Relaxed structures: CoCl2

One point defect at a time was put into CoCl2: Cl vacancy; Co-on-Cl antisite; Co vacancy. The perfect cell has 36 atoms. Its lattice was held, and the atoms relaxed.

A neutral Cl vacancy in CoCl2 (C2/m), 36-atom cell, spin-polarized, relaxed in rVV10:
35
Lattice="7.1202 2.0804 -5.6513 7.1202 -6.2172 0.0083 -7.1202 -4.1368 -5.6431" pbc="T T T"
Cl 5.394 -7.266 -9.97
Cl 3.504 -4.178 -9.971
Cl 0.014 -8.19 -7.032
Cl 1.767 -5.163 -6.955
Cl -0.024 -2.067 -6.958
Cl 3.476 -2.108 -7.037
Cl 3.55 -8.281 -6.938
Cl -1.806 -5.158 -6.949
Cl 5.354 -5.158 -6.936
Cl 8.907 -5.169 -6.935
Cl 7.135 -2 -6.885
Cl 5.411 1.003 -6.891
Co 5.21 -1.093 -5.818
Co 9.059 -1.083 -5.843
Co -1.779 -7.248 -5.626
Co 1.781 -7.229 -5.613
Co 5.335 -7.244 -5.619
Co 10.687 -4.155 -5.586
Co -3.56 -4.133 -5.599
Co -0.015 -4.136 -5.618
Co 3.552 -4.14 -5.622
Co 7.13 -4.141 -5.585
Co 1.764 -1.038 -5.639
Cl 1.729 -9.342 -4.317
Cl -0.017 -6.213 -4.298
Cl 3.561 -6.21 -4.292
Cl 7.127 -6.211 -4.281
Cl -1.791 -3.103 -4.28
Cl 1.774 -3.102 -4.3
Cl 5.336 -3.039 -4.333
Cl 8.922 -3.05 -4.326
Cl 3.602 -0.037 -4.32
Cl 3.66 -4.221 -1.386
Cl 1.73 -1.058 -1.259
Co 7.126 -6.051 -0.161

A neutral Co vacancy in CoCl2 (C2/m), 36-atom cell, spin-polarized, relaxed in rVV10:
{"group": "P-1", "cell": {"a": 9.325, "b": 9.453, "c": 9.983, "alpha": 74.62, "beta": 72.87, "gamma": 64.67}, "sites": [["Cl", "2i", 0.0187, 0.0013, 0.2465], ["Cl", "2i", 0.0765, 0.5816, 0.8404], ["Cl", "2i", 0.0862, 0.5834, 0.3308], ["Cl", "2i", 0.1611, 0.1757, 0.9282], ["Cl", "2i", 0.1768, 0.1617, 0.4059], ["Cl", "2i", 0.2534, 0.7313, 0.012], ["Cl", "2i", 0.2617, 0.7485, 0.4886], ["Cl", "2i", 0.3148, 0.3341, 0.0952], ["Cl", "2i", 0.3395, 0.3311, 0.5774], ["Cl", "2i", 0.4131, 0.9172, 0.1698], ["Cl", "2i", 0.4253, 0.9135, 0.6596], ["Cl", "2i", 0.4872, 0.5026, 0.2595], ["Co", "1h", 0.5, 0.5, 0.5], ["Co", "2i", 0.0702, 0.6021, 0.0845], ["Co", "2i", 0.1656, 0.1649, 0.1648], ["Co", "2i", 0.2359, 0.7608, 0.2422], ["Co", "2i", 0.3309, 0.3358, 0.3345], ["Co", "2i", 0.4201, 0.9158, 0.413]]}
